Relaxed structures: Sr3P2

One point defect at a time was put into Sr3P2: Sr vacancy (12-fold site); H interstitial; Xe interstitial. The perfect cell has 30 atoms. Its lattice was held, and the atoms relaxed.

A neutral Sr vacancy (12-fold site) in Sr3P2 (P-3m1), 30-atom cell, spin-polarized, relaxed in PBEsol (our DFT code):
{"group": "P-31m", "cell": {"a": 8.806, "c": 13.154}, "sites": [["P", "6k", 0, 0.3277, 0.3882], ["P", "6k", 0, 0.3623, 0.8933], ["Sr", "1b", 0, 0, 0.5], ["Sr", "2c", "1/3", "2/3", 0], ["Sr", "2d", "1/3", "2/3", 0.5], ["Sr", "6k", 0, 0.2976, 0.1349], ["Sr", "6k", 0, 0.3432, 0.6651]]}

A neutral Sr vacancy (12-fold site) in Sr3P2 (P-3m1), 30-atom cell, spin-polarized, relaxed in r2SCAN (VASP) (doubtful: it relaxed to a cell whose proportions differ from the given one's by over 8%):
{"group": "P-31m", "cell": {"a": 8.655, "c": 14.644}, "sites": [["P", "6k", 0, 0.3268, 0.3815], ["P", "6k", 0, 0.3632, 0.8934], ["Sr", "1b", 0, 0, 0.5], ["Sr", "2c", "1/3", "2/3", 0], ["Sr", "2d", "1/3", "2/3", 0.5], ["Sr", "6k", 0, 0.297, 0.1302], ["Sr", "6k", 0, 0.3445, 0.6821]]}

A neutral H interstitial in Sr3P2 (P-3m1), 30-atom cell, relaxed in PBEsol (our DFT code):
{"group": "P31m", "cell": {"a": 8.806, "c": 13.154}, "sites": [["H", "1a", 0, 0, 0.3254], ["P", "3c", 0, 0.3383, 0.8903], ["P", "3c", 0, 0.3632, 0.3929], ["P", "3c", 0, 0.6707, 0.1054], ["P", "3c", 0, 0.6763, 0.6081], ["Sr", "1a", 0, 0, 0.0077], ["Sr", "1a", 0, 0, 0.5099], ["Sr", "2b", "1/3", "2/3", 0.4885], ["Sr", "2b", "1/3", "2/3", 0.9961], ["Sr", "3c", 0, 0.3426, 0.1601], ["Sr", "3c", 0, 0.3435, 0.6525], ["Sr", "3c", 0, 0.674, 0.8422], ["Sr", "3c", 0, 0.7035, 0.3427]]}

A neutral H interstitial in Sr3P2 (P-3m1), 30-atom cell, relaxed in r2SCAN (VASP) (doubtful: it relaxed to a cell whose proportions differ from the given one's by over 8%):
{"group": "P31m", "cell": {"a": 8.655, "c": 14.644}, "sites": [["H", "1a", 0, 0, 0.3325], ["P", "3c", 0, 0.3378, 0.8827], ["P", "3c", 0, 0.3625, 0.3886], ["P", "3c", 0, 0.6716, 0.1131], ["P", "3c", 0, 0.6743, 0.6115], ["Sr", "1a", 0, 0, 0.0043], ["Sr", "1a", 0, 0, 0.5039], ["Sr", "2b", "1/3", "2/3", 0.4918], ["Sr", "2b", "1/3", "2/3", 0.9969], ["Sr", "3c", 0, 0.3406, 0.6623], ["Sr", "3c", 0, 0.3422, 0.1709], ["Sr", "3c", 0, 0.6723, 0.8297], ["Sr", "3c", 0, 0.6998, 0.3337]]}

A neutral Xe interstitial in Sr3P2 (P-3m1), 30-atom cell, relaxed in PBEsol (our DFT code):
{"group": "P-31m", "cell": {"a": 8.806, "c": 13.154}, "sites": [["P", "6k", 0, 0.3313, 0.64], ["P", "6k", 0, 0.3377, 0.1476], ["Sr", "2e", 0, 0, 0.2598], ["Sr", "4h", "1/3", "2/3", 0.254], ["Sr", "6k", 0, 0.335, 0.4072], ["Sr", "6k", 0, 0.3393, 0.9004], ["Xe", "1a", 0, 0, 0]]}

A neutral Xe interstitial in Sr3P2 (P-3m1), 30-atom cell, relaxed in r2SCAN (VASP) (doubtful: it relaxed to a cell whose proportions differ from the given one's by over 8%):
{"group": "P-31m", "cell": {"a": 8.655, "c": 14.644}, "sites": [["P", "6k", 0, 0.3322, 0.6338], ["P", "6k", 0, 0.3366, 0.1441], ["Sr", "2e", 0, 0, 0.2568], ["Sr", "4h", "1/3", "2/3", 0.2553], ["Sr", "6k", 0, 0.334, 0.4181], ["Sr", "6k", 0, 0.3413, 0.9096], ["Xe", "1a", 0, 0, 0]]}
